Relaxed structures: Cu3Nb2O8

In Cu3Nb2O8, one Cu atom in 6 (site 1 of 2) was replaced by Cr, In or Au. All runs used one cell of 26 atoms, in which the atoms and the lattice relaxed.

Cu3Nb2O8 (P-1), spin-polarized, not the ground state, relaxed in PBE0:
{"group": "P-1", "cell": {"a": 5.183, "b": 5.453, "c": 6.077, "alpha": 73.27, "beta": 82.47, "gamma": 66.47}, "sites": [["Cu", "1a", 0, 0, 0], ["Cu", "2i", 0.4594, 0.0717, 0.2383], ["Nb", "2i", 0.2213, 0.5397, 0.6535], ["O", "2i", 0.1666, 0.3131, 0.4002], ["O", "2i", 0.24, 0.2018, 0.8947], ["O", "2i", 0.2643, 0.7408, 0.8321], ["O", "2i", 0.3654, 0.736, 0.3747]]}

Cr substituting for Cu (site 1 of 2) in Cu3Nb2O8 (P-1), 1 in 6, spin-polarized, not the ground state, relaxed in r2SCAN:
{"group": "P-1", "cell": {"a": 5.716, "b": 6.663, "c": 8.183, "alpha": 75.63, "beta": 82.74, "gamma": 74.17}, "sites": [["Cr", "1a", 0, 0, 0], ["Cu", "1h", 0.5, 0.5, 0.5], ["Cu", "2i", 0.0702, 0.8426, 0.3863], ["Cu", "2i", 0.4208, 0.6469, 0.1104], ["Nb", "2i", 0.0091, 0.4309, 0.2053], ["Nb", "2i", 0.485, 0.0478, 0.2927], ["O", "2i", 0.0611, 0.7242, 0.1648], ["O", "2i", 0.1124, 0.1219, 0.1862], ["O", "2i", 0.1626, 0.5981, 0.5874], ["O", "2i", 0.2411, 0.4683, 0.9477], ["O", "2i", 0.2671, 0.0329, 0.5549], ["O", "2i", 0.3366, 0.918, 0.9123], ["O", "2i", 0.354, 0.3488, 0.2866], ["O", "2i", 0.4261, 0.7622, 0.3274]]}

Cr substituting for Cu (site 1 of 2) in Cu3Nb2O8 (P-1), 1 in 6, spin-polarized, not the ground state, relaxed in PBEsol (doubtful):
{"group": "P-1", "cell": {"a": 5.601, "b": 6.608, "c": 8.086, "alpha": 78.71, "beta": 83.81, "gamma": 75.02}, "sites": [["Cr", "1a", 0, 0, 0], ["Cu", "1h", 0.5, 0.5, 0.5], ["Cu", "2i", 0.0629, 0.8184, 0.3932], ["Cu", "2i", 0.4163, 0.6598, 0.1014], ["Nb", "2i", 0.0144, 0.4335, 0.2005], ["Nb", "2i", 0.4726, 0.0487, 0.2964], ["O", "2i", 0.0446, 0.7413, 0.1643], ["O", "2i", 0.1192, 0.1306, 0.1687], ["O", "2i", 0.1714, 0.5929, 0.5985], ["O", "2i", 0.246, 0.4782, 0.9563], ["O", "2i", 0.2666, 0.0337, 0.5515], ["O", "2i", 0.331, 0.9222, 0.9021], ["O", "2i", 0.345, 0.348, 0.3007], ["O", "2i", 0.4187, 0.7576, 0.323]]}

Cr substituting for Cu (site 1 of 2) in Cu3Nb2O8 (P-1), 1 in 6, spin-polarized, not the ground state, relaxed in HSE06:
{"group": "P-1", "cell": {"a": 5.78, "b": 6.678, "c": 8.215, "alpha": 75.09, "beta": 81.88, "gamma": 73.36}, "sites": [["Cr", "1a", 0, 0, 0], ["Cu", "1h", 0.5, 0.5, 0.5], ["Cu", "2i", 0.0716, 0.8442, 0.3829], ["Cu", "2i", 0.4322, 0.6417, 0.1088], ["Nb", "2i", 0.0129, 0.4316, 0.2041], ["Nb", "2i", 0.4864, 0.0435, 0.2937], ["O", "2i", 0.0701, 0.7196, 0.162], ["O", "2i", 0.1097, 0.1183, 0.1903], ["O", "2i", 0.157, 0.5995, 0.5876], ["O", "2i", 0.2309, 0.4626, 0.9463], ["O", "2i", 0.2675, 0.0355, 0.558], ["O", "2i", 0.3327, 0.9321, 0.906], ["O", "2i", 0.3513, 0.3399, 0.2856], ["O", "2i", 0.4205, 0.7625, 0.3312]]}

In substituting for Cu (site 1 of 2) in Cu3Nb2O8 (P-1), 1 in 6, spin-polarized, not the ground state, relaxed in r2SCAN:
{"group": "P-1", "cell": {"a": 5.795, "b": 6.805, "c": 8.309, "alpha": 73.68, "beta": 81.6, "gamma": 73.86}, "sites": [["Cu", "1h", 0.5, 0.5, 0.5], ["Cu", "2i", 0.074, 0.8468, 0.3911], ["Cu", "2i", 0.4334, 0.633, 0.1192], ["In", "1a", 0, 0, 0], ["Nb", "2i", 0.0122, 0.431, 0.2089], ["Nb", "2i", 0.4812, 0.0502, 0.2964], ["O", "2i", 0.0744, 0.7116, 0.1774], ["O", "2i", 0.1155, 0.1232, 0.2073], ["O", "2i", 0.1631, 0.5966, 0.5856], ["O", "2i", 0.2299, 0.4672, 0.9448], ["O", "2i", 0.2684, 0.0339, 0.5577], ["O", "2i", 0.3593, 0.351, 0.2826], ["O", "2i", 0.364, 0.9024, 0.9171], ["O", "2i", 0.4285, 0.7672, 0.3321]]}

In substituting for Cu (site 1 of 2) in Cu3Nb2O8 (P-1), 1 in 6, spin-polarized, not the ground state, relaxed in PBEsol:
{"group": "P-1", "cell": {"a": 5.775, "b": 6.808, "c": 8.272, "alpha": 73.4, "beta": 81.18, "gamma": 73.82}, "sites": [["Cu", "1h", 0.5, 0.5, 0.5], ["Cu", "2i", 0.0734, 0.8482, 0.3916], ["Cu", "2i", 0.4337, 0.6323, 0.1185], ["In", "1a", 0, 0, 0], ["Nb", "2i", 0.0141, 0.4306, 0.208], ["Nb", "2i", 0.4781, 0.0503, 0.2978], ["O", "2i", 0.0743, 0.7116, 0.179], ["O", "2i", 0.1163, 0.1221, 0.2083], ["O", "2i", 0.1643, 0.5989, 0.585], ["O", "2i", 0.229, 0.4654, 0.9463], ["O", "2i", 0.2694, 0.035, 0.5567], ["O", "2i", 0.3588, 0.3524, 0.282], ["O", "2i", 0.3664, 0.8986, 0.9182], ["O", "2i", 0.4297, 0.7661, 0.3308]]}

In substituting for Cu (site 1 of 2) in Cu3Nb2O8 (P-1), 1 in 6, spin-polarized, not the ground state, relaxed in HSE06:
{"group": "P-1", "cell": {"a": 5.838, "b": 6.82, "c": 8.351, "alpha": 73.97, "beta": 81.12, "gamma": 72.97}, "sites": [["Cu", "1h", 0.5, 0.5, 0.5], ["Cu", "2i", 0.0738, 0.8442, 0.3889], ["Cu", "2i", 0.4431, 0.6326, 0.1171], ["In", "1a", 0, 0, 0], ["Nb", "2i", 0.0163, 0.4309, 0.2073], ["Nb", "2i", 0.48, 0.0455, 0.2985], ["O", "2i", 0.0839, 0.7072, 0.1724], ["O", "2i", 0.1139, 0.1203, 0.2097], ["O", "2i", 0.1583, 0.5959, 0.5884], ["O", "2i", 0.223, 0.4616, 0.9442], ["O", "2i", 0.2681, 0.0372, 0.5604], ["O", "2i", 0.3541, 0.3398, 0.2855], ["O", "2i", 0.3581, 0.9232, 0.9067], ["O", "2i", 0.4198, 0.7651, 0.3367]]}

Au substituting for Cu (site 1 of 2) in Cu3Nb2O8 (P-1), 1 in 6, spin-polarized, not the ground state, relaxed in r2SCAN:
{"group": "P-1", "cell": {"a": 5.931, "b": 6.947, "c": 8.542, "alpha": 69.94, "beta": 76.89, "gamma": 70.75}, "sites": [["Au", "1a", 0, 0, 0], ["Cu", "1h", 0.5, 0.5, 0.5], ["Cu", "2i", 0.0734, 0.8494, 0.3906], ["Cu", "2i", 0.4404, 0.6374, 0.1224], ["Nb", "2i", 0.0191, 0.4389, 0.2067], ["Nb", "2i", 0.481, 0.0502, 0.3011], ["O", "2i", 0.0819, 0.7233, 0.1771], ["O", "2i", 0.1295, 0.1337, 0.2431], ["O", "2i", 0.1601, 0.5831, 0.5834], ["O", "2i", 0.2202, 0.4592, 0.9396], ["O", "2i", 0.2749, 0.041, 0.5593], ["O", "2i", 0.3496, 0.9101, 0.9205], ["O", "2i", 0.3694, 0.3605, 0.2641], ["O", "2i", 0.4316, 0.772, 0.3331]]}

Au substituting for Cu (site 1 of 2) in Cu3Nb2O8 (P-1), 1 in 6, spin-polarized, not the ground state, relaxed in PBEsol:
{"group": "P-1", "cell": {"a": 5.914, "b": 6.943, "c": 8.515, "alpha": 69.69, "beta": 76.5, "gamma": 70.66}, "sites": [["Au", "1a", 0, 0, 0], ["Cu", "1h", 0.5, 0.5, 0.5], ["Cu", "2i", 0.0736, 0.8503, 0.3911], ["Cu", "2i", 0.4406, 0.6365, 0.1215], ["Nb", "2i", 0.0208, 0.4388, 0.205], ["Nb", "2i", 0.4783, 0.0504, 0.3028], ["O", "2i", 0.0807, 0.7237, 0.1783], ["O", "2i", 0.1303, 0.1323, 0.2428], ["O", "2i", 0.1609, 0.5862, 0.5831], ["O", "2i", 0.2198, 0.4577, 0.9413], ["O", "2i", 0.2749, 0.0424, 0.558], ["O", "2i", 0.3489, 0.9065, 0.9201], ["O", "2i", 0.3678, 0.3615, 0.2635], ["O", "2i", 0.4331, 0.771, 0.3315]]}

Au substituting for Cu (site 1 of 2) in Cu3Nb2O8 (P-1), 1 in 6, spin-polarized, not the ground state, relaxed in HSE06:
{"group": "P-1", "cell": {"a": 5.911, "b": 7.068, "c": 8.566, "alpha": 68.58, "beta": 77.4, "gamma": 71.41}, "sites": [["Au", "1a", 0, 0, 0], ["Cu", "1h", 0.5, 0.5, 0.5], ["Cu", "2i", 0.0743, 0.8517, 0.3875], ["Cu", "2i", 0.4393, 0.6322, 0.1205], ["Nb", "2i", 0.02, 0.44, 0.2087], ["Nb", "2i", 0.4796, 0.0528, 0.2966], ["O", "2i", 0.0915, 0.7072, 0.1781], ["O", "2i", 0.1237, 0.136, 0.2534], ["O", "2i", 0.1582, 0.5832, 0.5837], ["O", "2i", 0.219, 0.4617, 0.9381], ["O", "2i", 0.2739, 0.0435, 0.5645], ["O", "2i", 0.3745, 0.3578, 0.2614], ["O", "2i", 0.3769, 0.8985, 0.9227], ["O", "2i", 0.4242, 0.7768, 0.3369]]}
